Computed properties of LaBiO3 (Pnma)

The starting structure is a calculated one from the Alexandria database (agm003721383).

We optimised the atoms and lattice with plane-wave r2SCAN in VASP, keeping the symmetry. We then ran the hybrid HSE06 (VASP) on the result. For comparison we relaxed it with PBEsol (GPAW).

Computing times, on virtual CPUs of a shared Intel Xeon server
Method | k-points | One run
r2SCAN (VASP) | 4×3×4 | not given
PBEsol (GPAW) | 4×3×4 | 11 min on 8 CPUs
HSE06 (VASP) | 2×2×2 | not given
One run is the wall time to compute the 20-atom cell from scratch, at fixed geometry with those k-points, plus any analysis of its bands, orbitals and charges, which differs between methods.

Spin-orbit coupling is left out of the properties listed below, though the crystal holds Bi.

The crystal is orthorhombic (Pnma). Its primitive cell in POSCAR format:
LaBiO3
1.0
6.5401 0 0
0 8.7435 0
0 0 6.0038
O La Bi
12 4 4
Direct
0.4338 0.25 0.6727
0.5662 0.75 0.3273
0.0662 0.75 0.1727
0.9338 0.25 0.8273
0.173 0.5758 0.6517
0.827 0.4242 0.3483
0.327 0.4242 0.1517
0.673 0.5758 0.8483
0.673 0.9242 0.8483
0.327 0.0758 0.1517
0.827 0.0758 0.3483
0.173 0.9242 0.6517
0 0 0
0.5 0 0.5
0.5 0.5 0.5
0 0.5 0
0.0238 0.25 0.4871
0.9762 0.75 0.5129
0.4762 0.75 0.9871
0.5238 0.25 0.0129

Property | r2SCAN | HSE06 | PBEsol
Band gap (eV) | 3.23 | 3.85 | 2.72
Formation energy (eV/atom) | −2.512 | n/a | −2.320
Volume per atom (Å³) | 17.17 | n/a | 16.82
Harmonic-mean electron mass (m_e) | n/a | n/a | 0.933

In r2SCAN the gap is nearly direct; the valence edge is mainly O p; the conduction edge is mainly Bi p and O p.

At 0 K, PBEsol in the program VASP finds no imaginary vibration at the zone centre, though the machine-learned potential MACE-MPA-0 finds a vibration that is very soft or unstable.